Computed properties of Cd2MnI5Cl (Cm)

Cd2MnI5Cl was built from Ca2MnI6 (P-31m) by replacing Ca by Cd, then replacing 16.7% of the I by Cl in an ordered pattern.

How was it computed?
Our DFT code relaxed the cell in r2SCAN+rVV10, with our DFT code's soft PAW datasets, plane waves to 500 eV, Gaussian smearing of 0.02 eV. That geometry also served for the hybrid HSE06 (VASP).

Computing times, on virtual CPUs of a shared AMD EPYC server
Method | k-points | One run
r2SCAN+rVV10 (our DFT code) | 4×4×4 | 1.8 min on 2 CPUs
HSE06 (VASP) | 2×2×2 | not given
PBEsol+DMFT (w2dynamics) | 6×6×6 | not given
One run is the wall time to compute the 9-atom cell from scratch, at fixed geometry with those k-points, plus any analysis of its bands, orbitals and charges, which differs between methods. DMFT's k-points and times are for primitive cells, which can have fewer atoms, and one run covers its bands and all the iterations of its loop.

Spin-orbit coupling is left out of the properties listed below, though the crystal holds I. The formation energy's elemental references include the I2 molecule and antiferromagnetic fcc Mn. Bulk Cd2MnI5Cl was computed with parallel spins. At its relaxed geometry under rVV10, the lower of two antiparallel starts ends within 15 meV per magnetic atom, so the true order is left open.

What does the calculation predict?
Property | Method and value
Band gap (eV) | r2SCAN+rVV10 gives 2.16, HSE06 gives 3.06
Formation energy (eV/atom) | r2SCAN+rVV10 gives −1.089
Spin moment per atom (μB) | r2SCAN+rVV10 gives 0.56, HSE06 gives 0.56
Volume per atom (Å³) | r2SCAN+rVV10 gives 33.77

In r2SCAN+rVV10 the valence edge is mainly I p and Mn d; the conduction edge is mainly Cd s and Mn d. rVV10 in our DFT code disagrees on the band gap, giving 1.14 eV. OptB86b-vdW in the program VASP disagrees on the band gap, giving 1.28 eV. Dynamical mean-field theory (PBEsol+DMFT in w2dynamics; U = 6.8 eV and J = 0.76 eV on Mn d; a static U of 4 eV on Cl p and 3 eV on I p) describes the paramagnet at 600 K. Such results depend on U and J, and a gap is typically 0.6 eV off. The paramagnet is an insulator, whose states are 16% Mn d just below the gap and 0% just above. It has a gap of about 2.8 eV and unscreened d moments of up to 4.9 μB.

What is known of its stability?
At 0 K, r2SCAN+rVV10 finds no imaginary vibration at the zone centre. Its r2SCAN+rVV10 energy of mixing from Cd2MnI6 and Cd2MnCl6 in the P-31m structure is +12 meV/atom.

Where are the atoms?
The crystal is monoclinic, Cm (No. 8), with a = 7.135 Å, b = 12.484 Å, c = 6.825 Å, β = 90.6°. Its sites are Cd 4b (0.496, 0.1639, 0.994); Mn 2a (0.016, 0, 0.990); Cl 2a (0.315, 0, 0.798); I 2a (0.679, 0, 0.241), 4b (0.334, 0.3369, 0.744), 4b (0.166, 0.1625, 0.248).